Relaxed structures: BiVO4

A uniaxial stress strained BiVO4 along [001]. Positive strain is tensile. The atoms and the rest of the lattice relaxed, so that the only stress is the imposed one.

BiVO4 (I41/amd), relaxed in LDA (VASP):
{"group": "I4_1/amd", "origin": 2, "cell": {"a": 7.242, "c": 6.377}, "sites": [["Bi", "4b", 0, 0.25, 0.375], ["O", "16h", 0, 0.068, 0.7032], ["V", "4a", 0, 0.25, 0.875]]}

BiVO4 (I41/amd), +0.75% uniaxial strain along [001], relaxed in HSE06 (VASP):
{"group": "I4_1/amd", "origin": 2, "cell": {"a": 7.291, "c": 6.468}, "sites": [["Bi", "4b", 0, 0.25, 0.375], ["O", "16h", 0, 0.0697, 0.7069], ["V", "4a", 0, 0.25, 0.875]]}

BiVO4 (I41/amd), +0.75% uniaxial strain along [001], relaxed in PBEsol (Quantum ESPRESSO):
{"group": "I4_1/amd", "origin": 2, "cell": {"a": 7.285, "c": 6.455}, "sites": [["Bi", "4b", 0, 0.25, 0.375], ["O", "16h", 0, 0.0688, 0.7057], ["V", "4a", 0, 0.25, 0.875]]}

BiVO4 (I41/amd), +0.75% uniaxial strain along [001], relaxed in r2SCAN (VASP):
{"group": "I4_1/amd", "origin": 2, "cell": {"a": 7.29, "c": 6.502}, "sites": [["Bi", "4b", 0, 0.25, 0.375], ["O", "16h", 0, 0.0685, 0.7062], ["V", "4a", 0, 0.25, 0.875]]}

BiVO4 (I41/amd), +0.75% uniaxial strain along [001], relaxed in LDA (VASP):
{"group": "I4_1/amd", "origin": 2, "cell": {"a": 7.224, "c": 6.424}, "sites": [["Bi", "4b", 0, 0.25, 0.375], ["O", "16h", 0, 0.068, 0.7037], ["V", "4a", 0, 0.25, 0.875]]}

BiVO4 (I41/amd), +1.5% uniaxial strain along [001], relaxed in HSE06 (VASP):
{"group": "I4_1/amd", "origin": 2, "cell": {"a": 7.272, "c": 6.516}, "sites": [["Bi", "4b", 0, 0.25, 0.375], ["O", "16h", 0, 0.0695, 0.7076], ["V", "4a", 0, 0.25, 0.875]]}

BiVO4 (I41/amd), +1.5% uniaxial strain along [001], relaxed in PBEsol (Quantum ESPRESSO):
{"group": "I4_1/amd", "origin": 2, "cell": {"a": 7.266, "c": 6.503}, "sites": [["Bi", "4b", 0, 0.25, 0.375], ["O", "16h", 0, 0.0687, 0.7063], ["V", "4a", 0, 0.25, 0.875]]}

BiVO4 (I41/amd), +1.5% uniaxial strain along [001], relaxed in LDA (VASP):
{"group": "I4_1/amd", "origin": 2, "cell": {"a": 7.206, "c": 6.472}, "sites": [["Bi", "4b", 0, 0.25, 0.375], ["O", "16h", 0, 0.0679, 0.7042], ["V", "4a", 0, 0.25, 0.875]]}

BiVO4 (I41/amd), +2.25% uniaxial strain along [001], relaxed in HSE06 (VASP):
{"group": "I4_1/amd", "origin": 2, "cell": {"a": 7.252, "c": 6.564}, "sites": [["Bi", "4b", 0, 0.25, 0.375], ["O", "16h", 0, 0.0692, 0.7083], ["V", "4a", 0, 0.25, 0.875]]}

BiVO4 (I41/amd), +2.25% uniaxial strain along [001], relaxed in PBEsol (Quantum ESPRESSO):
{"group": "I4_1/amd", "origin": 2, "cell": {"a": 7.247, "c": 6.551}, "sites": [["Bi", "4b", 0, 0.25, 0.375], ["O", "16h", 0, 0.0685, 0.7069], ["V", "4a", 0, 0.25, 0.875]]}

BiVO4 (I41/amd), +2.25% uniaxial strain along [001], relaxed in r2SCAN (VASP):
{"group": "I4_1/amd", "origin": 2, "cell": {"a": 7.253, "c": 6.599}, "sites": [["Bi", "4b", 0, 0.25, 0.375], ["O", "16h", 0, 0.0681, 0.7075], ["V", "4a", 0, 0.25, 0.875]]}

BiVO4 (I41/amd), +2.25% uniaxial strain along [001], relaxed in LDA (VASP):
{"group": "I4_1/amd", "origin": 2, "cell": {"a": 7.188, "c": 6.52}, "sites": [["Bi", "4b", 0, 0.25, 0.375], ["O", "16h", 0, 0.0678, 0.7047], ["V", "4a", 0, 0.25, 0.875]]}

BiVO4 (I41/amd), +2.25% uniaxial strain along [001], other dimensions held, relaxed in HSE06 (VASP):
{"group": "I4_1/amd", "origin": 2, "cell": {"a": 7.311, "c": 6.564}, "sites": [["Bi", "4b", 0, 0.25, 0.375], ["O", "16h", 0, 0.0702, 0.7082], ["V", "4a", 0, 0.25, 0.875]]}

BiVO4 (I41/amd), +2.25% uniaxial strain along [001], other dimensions held, relaxed in PBEsol (Quantum ESPRESSO):
{"group": "I4_1/amd", "origin": 2, "cell": {"a": 7.304, "c": 6.551}, "sites": [["Bi", "4b", 0, 0.25, 0.375], ["O", "16h", 0, 0.0693, 0.7069], ["V", "4a", 0, 0.25, 0.875]]}

BiVO4 (I41/amd), +2.25% uniaxial strain along [001], other dimensions held, relaxed in r2SCAN (VASP):
{"group": "I4_1/amd", "origin": 2, "cell": {"a": 7.31, "c": 6.599}, "sites": [["Bi", "4b", 0, 0.25, 0.375], ["O", "16h", 0, 0.0689, 0.7075], ["V", "4a", 0, 0.25, 0.875]]}

BiVO4 (I41/amd), +2.25% uniaxial strain along [001], other dimensions held, relaxed in LDA (VASP):
{"group": "I4_1/amd", "origin": 2, "cell": {"a": 7.242, "c": 6.52}, "sites": [["Bi", "4b", 0, 0.25, 0.375], ["O", "16h", 0, 0.0685, 0.7048], ["V", "4a", 0, 0.25, 0.875]]}
